Tetragonal RhAuCd4 from first principles

RhAuCd4 was built from RhAuIn4 (P4/mmm) by replacing In by Cd.

Method
We optimised the atoms and lattice with plane-wave r2SCAN in our DFT code, keeping the symmetry. For comparison we relaxed it with the hybrid HSE06 (our DFT code), PBEsol (our DFT code) and the machine-learned potential PET-MAD-S 1.6.

Computing times, on virtual CPUs of a shared Intel Xeon server
Method | k-points | One run
r2SCAN (our DFT code) | 9×9×6 | 97 s on 1 CPU
r2SCAN (GPAW) | 9×9×6 | not given
PBEsol (our DFT code) | 9×9×6 | 59 s on 1 CPU
r2SCAN+SOC (our DFT code) | 9×9×6 | 97 s on 2 CPUs
r2SCAN-L (VASP) | 9×9×6 | not given
HSE06 (our DFT code) | 9×9×6 | 51 s on 12 CPUs
PET-MAD-S 1.6 | n/a | under 1 s on 1 CPU
One run is the wall time to compute the 6-atom cell from scratch, at fixed geometry with those k-points, plus any analysis of its bands, orbitals and charges, which differs between methods.

HSE06 tends to make a metal's bands too wide and its moments too large, so a GGA is often nearer to measurement. The density of states is a broadened average over interpolated bands, and can be 20% or more from the value at the Fermi level itself.

Structure
The crystal is tetragonal (P4/mmm). Its primitive cell in fractional coordinates:
a, b, c = 4.447, 4.447, 6.69 Å; α, β, γ = 90°, 90°, 90°
Rh 0 0 0
Cd 0 0.5 0.2338
Cd 0 0.5 0.7662
Cd 0.5 0 0.2338
Cd 0.5 0 0.7662
Au 0.5 0.5 0.5

Stability
At 0 K, PBEsol finds no imaginary vibration at the zone centre.

Properties
Property | r2SCAN | HSE06 | PBEsol | PET-MAD-S 1.6
Formation energy (eV/atom) | −0.112 | −0.119 | −0.027 | −0.093
Volume per atom (Å³) | 22.05 | 22.46 | 21.47 | 22.26
Bulk modulus (GPa) | n/a | n/a | 82 | 73
Density of states within 0.4 eV of E_F (states/eV per atom) | 0.33 | 0.28 | 0.35 | n/a

It has no band gap in r2SCAN. It has none in HSE06 either.